Relaxed structures: ScNbO4

A uniaxial stress strained ScNbO4 along [001]. Positive strain is tensile. Indices refer to the conventional cell of the ordered crystal (Pmn21). The atoms and the rest of the lattice relaxed, so that the only stress is the imposed one.

ScNbO4 (Pmn21), relaxed in PBEsol (Quantum ESPRESSO):
{"group": "Pmn2_1", "cell": {"a": 3.385, "b": 7.568, "c": 5.306}, "sites": [["Nb", "2a", 0, 0.9161, 0.1328], ["O", "2a", 0, 0.1008, 0.8609], ["O", "2a", 0, 0.1202, 0.3914], ["O", "2a", 0, 0.5927, 0.6411], ["O", "2a", 0, 0.6731, 0.1248], ["Sc", "2a", 0, 0.4241, 0.3489]]}

ScNbO4 (Pmn21), -1% uniaxial strain along [001], relaxed in PBEsol (Quantum ESPRESSO):
{"group": "Pmn2_1", "cell": {"a": 3.384, "b": 7.608, "c": 5.253}, "sites": [["Nb", "2a", 0, 0.9146, 0.1343], ["O", "2a", 0, 0.1012, 0.864], ["O", "2a", 0, 0.12, 0.3913], ["O", "2a", 0, 0.5926, 0.6386], ["O", "2a", 0, 0.6729, 0.1246], ["Sc", "2a", 0, 0.4227, 0.3472]]}

ScNbO4 (Pmn21), -2% uniaxial strain along [001], relaxed in PBEsol (Quantum ESPRESSO):
{"group": "Pmn2_1", "cell": {"a": 3.384, "b": 7.65, "c": 5.2}, "sites": [["Nb", "2a", 0, 0.9131, 0.1359], ["O", "2a", 0, 0.1015, 0.8672], ["O", "2a", 0, 0.12, 0.3912], ["O", "2a", 0, 0.5924, 0.636], ["O", "2a", 0, 0.6727, 0.1243], ["Sc", "2a", 0, 0.4213, 0.3455]]}

ScNbO4 (Pmn21), -3% uniaxial strain along [001], relaxed in PBEsol (Quantum ESPRESSO):
{"group": "Pmn2_1", "cell": {"a": 3.384, "b": 7.69, "c": 5.147}, "sites": [["Nb", "2a", 0, 0.9116, 0.1375], ["O", "2a", 0, 0.1017, 0.8703], ["O", "2a", 0, 0.1199, 0.3912], ["O", "2a", 0, 0.5921, 0.6333], ["O", "2a", 0, 0.6725, 0.1239], ["Sc", "2a", 0, 0.4198, 0.3439]]}

ScNbO4 (Pmn21), -3% uniaxial strain along [001], other dimensions held, relaxed in PBEsol (Quantum ESPRESSO):
{"group": "Pmn2_1", "cell": {"a": 3.385, "b": 7.568, "c": 5.147}, "sites": [["Nb", "2a", 0, 0.912, 0.1394], ["O", "2a", 0, 0.1039, 0.8719], ["O", "2a", 0, 0.1199, 0.3944], ["O", "2a", 0, 0.5965, 0.6308], ["O", "2a", 0, 0.6695, 0.1219], ["Sc", "2a", 0, 0.4207, 0.3416]]}
